Relaxed structures: SiSn

Films of SiSn with (100) faces were cut to different thicknesses. Hydrogen caps every broken bond. The in-plane lattice was held at the bulk's, and all atoms relaxed.

The (100) surface of SiSn (Pmma), 4.1 Å film, hydrogen-capped, relaxed in LDA (Quantum ESPRESSO):
8
Lattice="4.2133 0 0 0 5.9663 0 0 0 17.7219" pbc="T T F"
H 2.107 2.959 6.352
H 0 0.303 6.727
Sn 2.107 3.878 7.808
Si 0 5.327 7.897
Si 0 0.639 9.825
Sn 2.107 2.088 9.914
H 0 5.663 10.995
H 2.107 3.007 11.37

The (100) surface of SiSn (Pmma), 8.3 Å film, hydrogen-capped, relaxed in LDA (Quantum ESPRESSO):
12
Lattice="4.2133 0 0 0 5.9663 0 0 0 21.8662" pbc="T T F"
H 2.107 3.125 6.196
H 0 0.395 6.898
Sn 2.107 3.895 7.738
Si 0 5.331 7.997
Sn 2.107 2.106 9.853
Si 0 0.627 9.952
Si 0 5.339 11.915
Sn 2.107 3.86 12.013
Si 0 0.635 13.869
Sn 2.107 2.071 14.129
H 0 5.572 14.968
H 2.107 2.841 15.67

The (100) surface of SiSn (Pmma), 12.4 Å film, hydrogen-capped, relaxed in LDA (Quantum ESPRESSO):
16
Lattice="4.2133 0 0 0 5.9663 0 0 0 26.0105" pbc="T T F"
H 2.107 3.226 6.136
H 0 0.429 7.008
Sn 2.107 3.908 7.718
Si 0 5.327 8.072
Sn 2.107 2.088 9.798
Si 0 0.624 10.033
Sn 2.107 3.854 11.932
Si 0 5.334 12.014
Si 0 0.633 13.997
Sn 2.107 2.112 14.078
Si 0 5.342 15.977
Sn 2.107 3.878 16.213
Si 0 0.639 17.939
Sn 2.107 2.058 18.293
H 0 5.537 19.003
H 2.107 2.74 19.875

The (100) surface of SiSn (Pmma), 16.6 Å film, hydrogen-capped, relaxed in LDA (Quantum ESPRESSO):
20
Lattice="4.2133 0 0 0 5.9663 0 0 0 30.1549" pbc="T T F"
H 2.107 3.277 6.121
H 0 0.442 7.071
Sn 2.107 3.916 7.721
Si 0 5.325 8.119
Sn 2.107 2.079 9.784
Si 0 0.624 10.083
Sn 2.107 3.862 11.898
Si 0 5.334 12.072
Sn 2.107 2.104 14.019
Si 0 0.629 14.073
Sn 2.107 3.862 16.136
Si 0 5.338 16.082
Si 0 0.633 18.083
Sn 2.107 2.104 18.257
Si 0 5.342 20.072
Sn 2.107 3.887 20.371
Si 0 0.642 22.036
Sn 2.107 2.051 22.433
H 0 5.524 23.084
H 2.107 2.689 24.034
